Relaxed structures: TaWMo2C4

In TaWMo2C4, one C atom in 16 (next to 3 Ta and 3 W) was replaced by B, N or P. All runs used one cell of 32 atoms, in which the atoms and the lattice relaxed.

TaWMo2C4 (P3m1), relaxed in PBEsol:
{"group": "P3m1", "cell": {"a": 2.922, "c": 11.318}, "sites": [["C", "1b", "1/3", "2/3", 0.1227], ["C", "1b", "1/3", "2/3", 0.3685], ["C", "1b", "1/3", "2/3", 0.6323], ["C", "1b", "1/3", "2/3", 0.8766], ["Mo", "1a", 0, 0, 0.7521], ["Mo", "1a", 0, 0, 0.9994], ["Ta", "1a", 0, 0, 0.5005], ["W", "1a", 0, 0, 0.2479]]}

TaWMo2C4 (P3m1), relaxed in r2SCAN+rVV10:
{"group": "P3m1", "cell": {"a": 2.934, "c": 11.348}, "sites": [["C", "1b", "1/3", "2/3", 0.1229], ["C", "1b", "1/3", "2/3", 0.3684], ["C", "1b", "1/3", "2/3", 0.6321], ["C", "1b", "1/3", "2/3", 0.8767], ["Mo", "1a", 0, 0, 0.7519], ["Mo", "1a", 0, 0, 0.9995], ["Ta", "1a", 0, 0, 0.5004], ["W", "1a", 0, 0, 0.248]]}

TaWMo2C4 (P3m1), relaxed in HSE06:
{"group": "P3m1", "cell": {"a": 2.923, "c": 11.311}, "sites": [["C", "1b", "1/3", "2/3", 0.122], ["C", "1b", "1/3", "2/3", 0.3682], ["C", "1b", "1/3", "2/3", 0.6331], ["C", "1b", "1/3", "2/3", 0.8768], ["Mo", "1a", 0, 0, 0.7522], ["Mo", "1a", 0, 0, 0.9993], ["Ta", "1a", 0, 0, 0.5007], ["W", "1a", 0, 0, 0.2478]]}

TaWMo2C4 (P3m1), relaxed in HSE12:
{"group": "P3m1", "cell": {"a": 2.919, "c": 11.295}, "sites": [["C", "1b", "1/3", "2/3", 0.1219], ["C", "1b", "1/3", "2/3", 0.3682], ["C", "1b", "1/3", "2/3", 0.6331], ["C", "1b", "1/3", "2/3", 0.8767], ["Mo", "1a", 0, 0, 0.7522], ["Mo", "1a", 0, 0, 0.9993], ["Ta", "1a", 0, 0, 0.5007], ["W", "1a", 0, 0, 0.2478]]}

B substituting for C (next to 3 Ta and 3 W) in TaWMo2C4 (P3m1), 1 in 16, relaxed in r2SCAN:
{"group": "P3m1", "cell": {"a": 5.89, "c": 11.391}, "sites": [["B", "1a", 0, 0, 0.368], ["C", "1a", 0, 0, 0.123], ["C", "1a", 0, 0, 0.6334], ["C", "1a", 0, 0, 0.8766], ["C", "3d", 0.0009, 0.5005, 0.6329], ["C", "3d", 0.0012, 0.5006, 0.1214], ["C", "3d", 0.5002, 0.0003, 0.8768], ["C", "3d", 0.5004, 0.0007, 0.3682], ["Mo", "1b", "1/3", "2/3", 0.7522], ["Mo", "1b", "1/3", "2/3", 0.9992], ["Mo", "3d", 0.3327, 0.1664, 0.9994], ["Mo", "3d", 0.3328, 0.1664, 0.7525], ["Ta", "1b", "1/3", "2/3", 0.4997], ["Ta", "3d", 0.3351, 0.1675, 0.5017], ["W", "1b", "1/3", "2/3", 0.2478], ["W", "3d", 0.3361, 0.168, 0.2472]]}

B substituting for C (next to 3 Ta and 3 W) in TaWMo2C4 (P3m1), 1 in 16, relaxed in PBEsol:
{"group": "P3m1", "cell": {"a": 5.852, "c": 11.351}, "sites": [["B", "1a", 0, 0, 0.3684], ["C", "1a", 0, 0, 0.1229], ["C", "1a", 0, 0, 0.6333], ["C", "1a", 0, 0, 0.8764], ["C", "3d", 0.001, 0.5005, 0.6331], ["C", "3d", 0.001, 0.5005, 0.1212], ["C", "3d", 0.5002, 0.0004, 0.8767], ["C", "3d", 0.5003, 0.0007, 0.3684], ["Mo", "1b", "1/3", "2/3", 0.7524], ["Mo", "1b", "1/3", "2/3", 0.9991], ["Mo", "3d", 0.3327, 0.1664, 0.9992], ["Mo", "3d", 0.3328, 0.1664, 0.7526], ["Ta", "1b", "1/3", "2/3", 0.4999], ["Ta", "3d", 0.3354, 0.1677, 0.5019], ["W", "1b", "1/3", "2/3", 0.2476], ["W", "3d", 0.3362, 0.1681, 0.2468]]}

B substituting for C (next to 3 Ta and 3 W) in TaWMo2C4 (P3m1), 1 in 16, relaxed in r2SCAN+rVV10:
{"group": "P3m1", "cell": {"a": 5.878, "c": 11.379}, "sites": [["B", "1a", 0, 0, 0.368], ["C", "1a", 0, 0, 0.123], ["C", "1a", 0, 0, 0.6333], ["C", "1a", 0, 0, 0.8766], ["C", "3d", 0.0009, 0.5005, 0.6329], ["C", "3d", 0.0012, 0.5006, 0.1214], ["C", "3d", 0.5002, 0.0003, 0.8768], ["C", "3d", 0.5004, 0.0007, 0.3683], ["Mo", "1b", "1/3", "2/3", 0.7522], ["Mo", "1b", "1/3", "2/3", 0.9993], ["Mo", "3d", 0.3327, 0.1664, 0.9994], ["Mo", "3d", 0.3328, 0.1664, 0.7524], ["Ta", "1b", "1/3", "2/3", 0.4997], ["Ta", "3d", 0.3351, 0.1675, 0.5017], ["W", "1b", "1/3", "2/3", 0.2478], ["W", "3d", 0.3361, 0.168, 0.2472]]}

B substituting for C (next to 3 Ta and 3 W) in TaWMo2C4 (P3m1), 1 in 16, relaxed in HSE06:
{"group": "P3m1", "cell": {"a": 5.858, "c": 11.334}, "sites": [["B", "1a", 0, 0, 0.3677], ["C", "1a", 0, 0, 0.1223], ["C", "1a", 0, 0, 0.6343], ["C", "1a", 0, 0, 0.8765], ["C", "3d", 0.0008, 0.5004, 0.6337], ["C", "3d", 0.0015, 0.5007, 0.1205], ["C", "3d", 0.5002, 0.0004, 0.8767], ["C", "3d", 0.5004, 0.0009, 0.3682], ["Mo", "1b", "1/3", "2/3", 0.7525], ["Mo", "1b", "1/3", "2/3", 0.9991], ["Mo", "3d", 0.3327, 0.1664, 0.9992], ["Mo", "3d", 0.3328, 0.1664, 0.7527], ["Ta", "1b", "1/3", "2/3", 0.4998], ["Ta", "3d", 0.335, 0.1675, 0.502], ["W", "1b", "1/3", "2/3", 0.2475], ["W", "3d", 0.3362, 0.1681, 0.247]]}

B substituting for C (next to 3 Ta and 3 W) in TaWMo2C4 (P3m1), 1 in 16, relaxed in HSE12:
{"group": "P3m1", "cell": {"a": 5.852, "c": 11.315}, "sites": [["B", "1a", 0, 0, 0.3676], ["C", "1a", 0, 0, 0.1223], ["C", "1a", 0, 0, 0.6344], ["C", "1a", 0, 0, 0.8765], ["C", "3d", 0.0008, 0.5004, 0.6337], ["C", "3d", 0.0016, 0.5008, 0.1204], ["C", "3d", 0.5002, 0.0004, 0.8766], ["C", "3d", 0.5005, 0.001, 0.3682], ["Mo", "1b", "1/3", "2/3", 0.7525], ["Mo", "1b", "1/3", "2/3", 0.9992], ["Mo", "3d", 0.3328, 0.1664, 0.9992], ["Mo", "3d", 0.3328, 0.1664, 0.7528], ["Ta", "1b", "1/3", "2/3", 0.4998], ["Ta", "3d", 0.3349, 0.1675, 0.5021], ["W", "1b", "1/3", "2/3", 0.2475], ["W", "3d", 0.3363, 0.1681, 0.247]]}

N substituting for C (next to 3 Ta and 3 W) in TaWMo2C4 (P3m1), 1 in 16, relaxed in r2SCAN:
{"group": "P3m1", "cell": {"a": 5.87, "c": 11.357}, "sites": [["C", "1a", 0, 0, 0.1237], ["C", "1a", 0, 0, 0.6313], ["C", "1a", 0, 0, 0.8768], ["C", "3d", 0.0006, 0.5003, 0.3683], ["C", "3d", 0.0006, 0.5003, 0.8768], ["C", "3d", 0.5006, 0.0013, 0.6316], ["C", "3d", 0.501, 0.002, 0.124], ["Mo", "1b", "1/3", "2/3", 0.7517], ["Mo", "1b", "1/3", "2/3", 0.9992], ["Mo", "3d", 0.3333, 0.1667, 0.7518], ["Mo", "3d", 0.3335, 0.1667, 0.9993], ["N", "1a", 0, 0, 0.3691], ["Ta", "1b", "1/3", "2/3", 0.5004], ["Ta", "3d", 0.3346, 0.1673, 0.5008], ["W", "1b", "1/3", "2/3", 0.2479], ["W", "3d", 0.3339, 0.167, 0.2474]]}

N substituting for C (next to 3 Ta and 3 W) in TaWMo2C4 (P3m1), 1 in 16, relaxed in PBEsol:
{"group": "P3m1", "cell": {"a": 5.835, "c": 11.314}, "sites": [["C", "1a", 0, 0, 0.1232], ["C", "1a", 0, 0, 0.6317], ["C", "1a", 0, 0, 0.8766], ["C", "3d", 0.0004, 0.5002, 0.3686], ["C", "3d", 0.0006, 0.5003, 0.8766], ["C", "3d", 0.5006, 0.0012, 0.6318], ["C", "3d", 0.5009, 0.0018, 0.1236], ["Mo", "1b", "1/3", "2/3", 0.7518], ["Mo", "1b", "1/3", "2/3", 0.9992], ["Mo", "3d", 0.3334, 0.1667, 0.7519], ["Mo", "3d", 0.3335, 0.1667, 0.9993], ["N", "1a", 0, 0, 0.3691], ["Ta", "1b", "1/3", "2/3", 0.5005], ["Ta", "3d", 0.3342, 0.1671, 0.5009], ["W", "1b", "1/3", "2/3", 0.2477], ["W", "3d", 0.3337, 0.1668, 0.2474]]}

N substituting for C (next to 3 Ta and 3 W) in TaWMo2C4 (P3m1), 1 in 16, relaxed in r2SCAN+rVV10:
{"group": "P3m1", "cell": {"a": 5.859, "c": 11.344}, "sites": [["C", "1a", 0, 0, 0.1237], ["C", "1a", 0, 0, 0.6313], ["C", "1a", 0, 0, 0.8768], ["C", "3d", 0.0006, 0.5003, 0.3684], ["C", "3d", 0.0006, 0.5003, 0.8768], ["C", "3d", 0.5006, 0.0013, 0.6316], ["C", "3d", 0.501, 0.0019, 0.1239], ["Mo", "1b", "1/3", "2/3", 0.7516], ["Mo", "1b", "1/3", "2/3", 0.9993], ["Mo", "3d", 0.3334, 0.1667, 0.7517], ["Mo", "3d", 0.3335, 0.1667, 0.9993], ["N", "1a", 0, 0, 0.3691], ["Ta", "1b", "1/3", "2/3", 0.5004], ["Ta", "3d", 0.3345, 0.1672, 0.5008], ["W", "1b", "1/3", "2/3", 0.2479], ["W", "3d", 0.3339, 0.1669, 0.2474]]}

N substituting for C (next to 3 Ta and 3 W) in TaWMo2C4 (P3m1), 1 in 16, relaxed in HSE06:
{"group": "P3m1", "cell": {"a": 5.836, "c": 11.307}, "sites": [["C", "1a", 0, 0, 0.1226], ["C", "1a", 0, 0, 0.6324], ["C", "1a", 0, 0, 0.8771], ["C", "3d", 0.0005, 0.5002, 0.877], ["C", "3d", 0.0007, 0.5003, 0.3681], ["C", "3d", 0.5009, 0.0018, 0.6326], ["C", "3d", 0.501, 0.0019, 0.1231], ["Mo", "1b", "1/3", "2/3", 0.752], ["Mo", "1b", "1/3", "2/3", 0.9991], ["Mo", "3d", 0.3333, 0.1667, 0.752], ["Mo", "3d", 0.3335, 0.1668, 0.9991], ["N", "1a", 0, 0, 0.3687], ["Ta", "1b", "1/3", "2/3", 0.5006], ["Ta", "3d", 0.3349, 0.1674, 0.501], ["W", "1b", "1/3", "2/3", 0.2475], ["W", "3d", 0.3338, 0.1669, 0.2471]]}

N substituting for C (next to 3 Ta and 3 W) in TaWMo2C4 (P3m1), 1 in 16, relaxed in HSE12:
{"group": "P3m1", "cell": {"a": 5.828, "c": 11.295}, "sites": [["C", "1a", 0, 0, 0.1224], ["C", "1a", 0, 0, 0.6327], ["C", "1a", 0, 0, 0.8772], ["C", "3d", 0.0004, 0.5002, 0.8771], ["C", "3d", 0.0008, 0.5004, 0.368], ["C", "3d", 0.5009, 0.0019, 0.1229], ["C", "3d", 0.5011, 0.0021, 0.6328], ["Mo", "1b", "1/3", "2/3", 0.752], ["Mo", "1b", "1/3", "2/3", 0.999], ["Mo", "3d", 0.3333, 0.1667, 0.752], ["Mo", "3d", 0.3335, 0.1668, 0.9991], ["N", "1a", 0, 0, 0.3685], ["Ta", "1b", "1/3", "2/3", 0.5007], ["Ta", "3d", 0.3351, 0.1675, 0.5009], ["W", "1b", "1/3", "2/3", 0.2475], ["W", "3d", 0.3338, 0.1669, 0.2471]]}

P substituting for C (next to 3 Ta and 3 W) in TaWMo2C4 (P3m1), 1 in 16, relaxed in r2SCAN:
{"group": "P3m1", "cell": {"a": 5.922, "c": 11.49}, "sites": [["C", "1a", 0, 0, 0.1205], ["C", "1a", 0, 0, 0.6351], ["C", "1a", 0, 0, 0.8769], ["C", "3d", 0.0011, 0.5005, 0.877], ["C", "3d", 0.0024, 0.5012, 0.1198], ["C", "3d", 0.0035, 0.5018, 0.6353], ["C", "3d", 0.5003, 0.0007, 0.3668], ["Mo", "1b", "1/3", "2/3", 0.753], ["Mo", "1b", "1/3", "2/3", 0.998], ["Mo", "3d", 0.3323, 0.1661, 0.9977], ["Mo", "3d", 0.3323, 0.1661, 0.7539], ["P", "1a", 0, 0, 0.3696], ["Ta", "1b", "1/3", "2/3", 0.5], ["Ta", "3d", 0.3459, 0.1729, 0.5079], ["W", "1b", "1/3", "2/3", 0.247], ["W", "3d", 0.3474, 0.1737, 0.2417]]}

P substituting for C (next to 3 Ta and 3 W) in TaWMo2C4 (P3m1), 1 in 16, relaxed in PBEsol:
{"group": "P3m1", "cell": {"a": 5.884, "c": 11.449}, "sites": [["C", "1a", 0, 0, 0.1205], ["C", "1a", 0, 0, 0.635], ["C", "1a", 0, 0, 0.8768], ["C", "3d", 0.0008, 0.5004, 0.8768], ["C", "3d", 0.0026, 0.5013, 0.1193], ["C", "3d", 0.0036, 0.5018, 0.6356], ["C", "3d", 0.5004, 0.0008, 0.3673], ["Mo", "1b", "1/3", "2/3", 0.7532], ["Mo", "1b", "1/3", "2/3", 0.9978], ["Mo", "3d", 0.3324, 0.1662, 0.9976], ["Mo", "3d", 0.3324, 0.1662, 0.754], ["P", "1a", 0, 0, 0.3699], ["Ta", "1b", "1/3", "2/3", 0.5001], ["Ta", "3d", 0.3458, 0.1729, 0.508], ["W", "1b", "1/3", "2/3", 0.2469], ["W", "3d", 0.3473, 0.1736, 0.2414]]}

P substituting for C (next to 3 Ta and 3 W) in TaWMo2C4 (P3m1), 1 in 16, relaxed in r2SCAN+rVV10:
{"group": "P3m1", "cell": {"a": 5.91, "c": 11.477}, "sites": [["C", "1a", 0, 0, 0.1206], ["C", "1a", 0, 0, 0.635], ["C", "1a", 0, 0, 0.8769], ["C", "3d", 0.001, 0.5005, 0.8769], ["C", "3d", 0.0025, 0.5012, 0.1197], ["C", "3d", 0.0036, 0.5018, 0.6353], ["C", "3d", 0.5003, 0.0007, 0.3669], ["Mo", "1b", "1/3", "2/3", 0.753], ["Mo", "1b", "1/3", "2/3", 0.998], ["Mo", "3d", 0.3323, 0.1662, 0.9977], ["Mo", "3d", 0.3323, 0.1662, 0.7538], ["P", "1a", 0, 0, 0.3696], ["Ta", "1b", "1/3", "2/3", 0.4999], ["Ta", "3d", 0.3459, 0.1729, 0.5078], ["W", "1b", "1/3", "2/3", 0.247], ["W", "3d", 0.3473, 0.1737, 0.2417]]}

P substituting for C (next to 3 Ta and 3 W) in TaWMo2C4 (P3m1), 1 in 16, relaxed in HSE06:
{"group": "P3m1", "cell": {"a": 5.886, "c": 11.447}, "sites": [["C", "1a", 0, 0, 0.1197], ["C", "1a", 0, 0, 0.6362], ["C", "1a", 0, 0, 0.8771], ["C", "3d", 0.0011, 0.5005, 0.8772], ["C", "3d", 0.0026, 0.5013, 0.1188], ["C", "3d", 0.004, 0.502, 0.6365], ["C", "3d", 0.5003, 0.0005, 0.3664], ["Mo", "1b", "1/3", "2/3", 0.7535], ["Mo", "1b", "1/3", "2/3", 0.9978], ["Mo", "3d", 0.3322, 0.1661, 0.7541], ["Mo", "3d", 0.3323, 0.1662, 0.9974], ["P", "1a", 0, 0, 0.3693], ["Ta", "1b", "1/3", "2/3", 0.5002], ["Ta", "3d", 0.346, 0.173, 0.5082], ["W", "1b", "1/3", "2/3", 0.2468], ["W", "3d", 0.3473, 0.1737, 0.2412]]}

P substituting for C (next to 3 Ta and 3 W) in TaWMo2C4 (P3m1), 1 in 16, relaxed in HSE12:
{"group": "P3m1", "cell": {"a": 5.878, "c": 11.436}, "sites": [["C", "1a", 0, 0, 0.1196], ["C", "1a", 0, 0, 0.6365], ["C", "1a", 0, 0, 0.8772], ["C", "3d", 0.001, 0.5005, 0.8773], ["C", "3d", 0.0024, 0.5012, 0.1187], ["C", "3d", 0.0041, 0.5021, 0.6367], ["C", "3d", 0.5002, 0.0004, 0.3662], ["Mo", "1b", "1/3", "2/3", 0.7536], ["Mo", "1b", "1/3", "2/3", 0.9978], ["Mo", "3d", 0.3321, 0.166, 0.7542], ["Mo", "3d", 0.3323, 0.1662, 0.9974], ["P", "1a", 0, 0, 0.3692], ["Ta", "1b", "1/3", "2/3", 0.5001], ["Ta", "3d", 0.346, 0.173, 0.5083], ["W", "1b", "1/3", "2/3", 0.2467], ["W", "3d", 0.3473, 0.1736, 0.2411]]}
